Relaxed structures: Sc5Cu2

One point defect at a time was put into Sc5Cu2: Cu-on-Sc antisite (next to 2 Cu); Cu interstitial. The perfect cell has 28 atoms. Its lattice was held, and the atoms relaxed.

A neutral Cu-on-Sc antisite (next to 2 Cu) in Sc5Cu2 (C2/c), 28-atom cell, relaxed in r2SCAN:
28
Lattice="3.1831 7.1755 -3.1196 -3.1831 7.1755 3.1196 6.3662 0 6.2391" pbc="T T T"
Sc 3.31 7.099 -1.562
Sc 0.954 8.537 -0.151
Cu 4.611 8.967 -0.073
Cu 1.685 5.563 0.067
Cu 1.52 12.582 0.069
Sc 0.081 3.162 1.204
Sc -0.283 11.019 1.545
Sc 3.183 3.912 1.56
Sc 3.183 7.218 1.56
Sc 3.183 10.419 1.56
Sc 0.852 5.723 3.041
Cu 7.911 8.898 3.036
Cu 4.681 5.563 3.052
Sc -0.707 8.349 3.083
Sc 3.89 1.173 3.156
Sc 7.19 5.924 3.196
Cu 1.755 8.967 3.192
Sc 2.331 12.898 3.198
Sc 5.412 8.537 3.27
Cu 6.366 3.389 4.679
Sc 3.466 3.844 4.694
Sc 3.057 7.099 4.682
Sc 6.366 11.287 4.679
Sc 3.102 10.337 5.035
Cu 1.663 5.407 6.171
Sc 5.543 5.924 6.163
Cu 4.822 8.898 6.323
Sc 3.183 7.396 7.799

A neutral Cu-on-Sc antisite (next to 2 Cu) in Sc5Cu2 (C2/c), 28-atom cell, relaxed in PBEsol (doubtful: it relaxed to a cell whose proportions differ from the given one's by over 8%):
28
Lattice="3.1809 7.0124 -3.0827 -3.1809 7.0124 3.0827 6.3621 0 6.1659" pbc="T T T"
Sc 3.297 6.94 -1.548
Sc 0.957 8.323 -0.135
Cu 4.652 8.76 -0.056
Cu 1.642 5.404 0.042
Cu 1.548 12.292 0.051
Sc 0.079 3.107 1.229
Sc 3.181 3.822 1.542
Sc 3.181 7.047 1.542
Sc 3.181 10.195 1.542
Sc -0.243 10.755 1.521
Cu 4.72 5.404 3.041
Sc 0.868 5.621 3.007
Cu 7.898 8.719 3.012
Sc 3.927 1.156 3.106
Sc -0.746 8.169 3.06
Cu 1.71 8.76 3.139
Sc 7.222 5.774 3.162
Sc 5.405 8.323 3.218
Sc 2.313 12.634 3.159
Cu 6.362 3.328 4.624
Sc 3.424 3.743 4.645
Sc 3.065 6.94 4.631
Sc 6.362 11.008 4.624
Sc 3.102 10.119 4.936
Cu 1.633 5.28 6.114
Sc 5.503 5.774 6.087
Cu 4.826 8.719 6.237
Sc 3.181 7.243 7.707

A neutral Cu interstitial in Sc5Cu2 (C2/c), 28-atom cell, relaxed in r2SCAN:
29
Lattice="3.1831 7.1755 -3.1196 -3.1831 7.1755 3.1196 6.3662 0 6.2391" pbc="T T T"
Sc 3.418 7.164 -1.556
Sc 0.912 8.472 -0.1
Cu 1.7 5.559 -0.048
Cu 4.709 8.954 0.045
Sc 5.436 5.796 0.498
Sc -0.065 3.125 1.503
Sc 3.183 3.761 1.56
Sc 3.183 7.344 1.56
Sc 3.183 10.594 1.56
Sc 0.007 11.182 1.56
Sc 0.93 5.796 2.622
Sc -0.818 8.453 2.765
Cu -1.578 5.482 3.061
Cu 7.99 8.806 3.126
Cu 1.657 8.954 3.075
Cu 4.667 5.559 3.167
Sc 7.244 5.942 3.216
Sc 5.454 8.472 3.22
Sc 4.002 1.277 3.474
Sc 6.366 3.265 4.679
Sc 3.176 4.006 4.679
Cu 0 6.927 4.679
Sc 2.948 7.164 4.676
Sc 3.248 10.3 4.736
Sc 6.366 11.18 4.679
Sc 5.489 5.942 6.142
Cu 4.742 8.806 6.233
Cu 1.578 5.482 6.298
Sc 3.183 7.151 7.799

A neutral Cu interstitial in Sc5Cu2 (C2/c), 28-atom cell, relaxed in PBEsol (doubtful: it relaxed to a cell whose proportions differ from the given one's by over 8%):
29
Lattice="3.1809 7.0124 -3.0827 -3.1809 7.0124 3.0827 6.3621 0 6.1659" pbc="T T T"
Sc 3.41 7.016 -1.546
Sc 0.926 8.263 -0.086
Cu 1.67 5.378 -0.043
Cu 4.757 8.733 0.04
Sc 5.402 5.666 0.451
Sc -0.075 3.079 1.516
Sc 3.181 3.616 1.542
Sc 3.181 7.136 1.542
Sc 3.181 10.341 1.542
Sc 0.033 10.936 1.533
Sc 0.96 5.666 2.632
Sc -0.875 8.285 2.682
Cu -1.537 5.351 3.027
Cu 1.605 8.733 3.043
Cu 4.692 5.378 3.126
Cu 7.967 8.638 3.104
Cu 4.718 12.364 3.138
Sc 7.257 5.802 3.162
Sc 5.436 8.263 3.169
Sc 4.056 1.273 3.484
Sc 6.362 3.232 4.624
Sc 3.148 3.923 4.633
Cu 0 6.899 4.624
Sc 2.952 7.016 4.629
Sc 6.362 10.881 4.624
Sc 3.256 10.091 4.65
Sc 5.468 5.802 6.086
Cu 4.757 8.638 6.145
Sc 3.181 6.962 7.707
